Relaxed structures: Hf2WMo3N6

Hydrostatic pressure was applied to Hf2WMo3N6. The atoms and the lattice relaxed at each pressure.

Hf2WMo3N6 (P3m1), at 2 GPa, relaxed in r2SCAN (VASP):
{"group": "P3m1", "cell": {"a": 2.906, "c": 17.254}, "sites": [["Hf", "1a", 0, 0, 0.4983], ["Hf", "1a", 0, 0, 0.8339], ["Mo", "1a", 0, 0, 0.1681], ["Mo", "1a", 0, 0, 0.3303], ["Mo", "1a", 0, 0, 0.6661], ["N", "1b", "1/3", "2/3", 0.248], ["N", "1b", "1/3", "2/3", 0.5837], ["N", "1b", "1/3", "2/3", 0.9218], ["N", "1c", "2/3", "1/3", 0.0851], ["N", "1c", "2/3", "1/3", 0.4122], ["N", "1c", "2/3", "1/3", 0.7486], ["W", "1a", 0, 0, 0.0039]]}

Hf2WMo3N6 (P3m1), at 2 GPa, relaxed in PBEsol (VASP):
{"group": "P3m1", "cell": {"a": 2.882, "c": 17.212}, "sites": [["Hf", "1a", 0, 0, 0.4981], ["Hf", "1a", 0, 0, 0.8341], ["Mo", "1a", 0, 0, 0.168], ["Mo", "1a", 0, 0, 0.3301], ["Mo", "1a", 0, 0, 0.6661], ["N", "1b", "1/3", "2/3", 0.2479], ["N", "1b", "1/3", "2/3", 0.5849], ["N", "1b", "1/3", "2/3", 0.923], ["N", "1c", "2/3", "1/3", 0.0856], ["N", "1c", "2/3", "1/3", 0.4105], ["N", "1c", "2/3", "1/3", 0.7475], ["W", "1a", 0, 0, 0.0041]]}

Hf2WMo3N6 (P3m1), at 4 GPa, relaxed in r2SCAN (VASP):
{"group": "P3m1", "cell": {"a": 2.899, "c": 17.233}, "sites": [["Hf", "1a", 0, 0, 0.4983], ["Hf", "1a", 0, 0, 0.8339], ["Mo", "1a", 0, 0, 0.168], ["Mo", "1a", 0, 0, 0.3304], ["Mo", "1a", 0, 0, 0.6661], ["N", "1b", "1/3", "2/3", 0.248], ["N", "1b", "1/3", "2/3", 0.5838], ["N", "1b", "1/3", "2/3", 0.9218], ["N", "1c", "2/3", "1/3", 0.0852], ["N", "1c", "2/3", "1/3", 0.4121], ["N", "1c", "2/3", "1/3", 0.7485], ["W", "1a", 0, 0, 0.0038]]}

Hf2WMo3N6 (P3m1), at 4 GPa, relaxed in PBEsol (VASP):
{"group": "P3m1", "cell": {"a": 2.875, "c": 17.189}, "sites": [["Hf", "1a", 0, 0, 0.4982], ["Hf", "1a", 0, 0, 0.8341], ["Mo", "1a", 0, 0, 0.168], ["Mo", "1a", 0, 0, 0.3301], ["Mo", "1a", 0, 0, 0.6661], ["N", "1b", "1/3", "2/3", 0.2479], ["N", "1b", "1/3", "2/3", 0.5849], ["N", "1b", "1/3", "2/3", 0.923], ["N", "1c", "2/3", "1/3", 0.0856], ["N", "1c", "2/3", "1/3", 0.4105], ["N", "1c", "2/3", "1/3", 0.7475], ["W", "1a", 0, 0, 0.0041]]}

Hf2WMo3N6 (P3m1), at 6 GPa, relaxed in r2SCAN (VASP):
{"group": "P3m1", "cell": {"a": 2.893, "c": 17.212}, "sites": [["Hf", "1a", 0, 0, 0.4983], ["Hf", "1a", 0, 0, 0.8339], ["Mo", "1a", 0, 0, 0.168], ["Mo", "1a", 0, 0, 0.3304], ["Mo", "1a", 0, 0, 0.6661], ["N", "1b", "1/3", "2/3", 0.2481], ["N", "1b", "1/3", "2/3", 0.5839], ["N", "1b", "1/3", "2/3", 0.9218], ["N", "1c", "2/3", "1/3", 0.0852], ["N", "1c", "2/3", "1/3", 0.4121], ["N", "1c", "2/3", "1/3", 0.7484], ["W", "1a", 0, 0, 0.0038]]}

Hf2WMo3N6 (P3m1), at 6 GPa, relaxed in PBEsol (VASP):
{"group": "P3m1", "cell": {"a": 2.869, "c": 17.169}, "sites": [["Hf", "1a", 0, 0, 0.4982], ["Hf", "1a", 0, 0, 0.8341], ["Mo", "1a", 0, 0, 0.168], ["Mo", "1a", 0, 0, 0.3301], ["Mo", "1a", 0, 0, 0.6661], ["N", "1b", "1/3", "2/3", 0.248], ["N", "1b", "1/3", "2/3", 0.5849], ["N", "1b", "1/3", "2/3", 0.9229], ["N", "1c", "2/3", "1/3", 0.0857], ["N", "1c", "2/3", "1/3", 0.4105], ["N", "1c", "2/3", "1/3", 0.7474], ["W", "1a", 0, 0, 0.004]]}
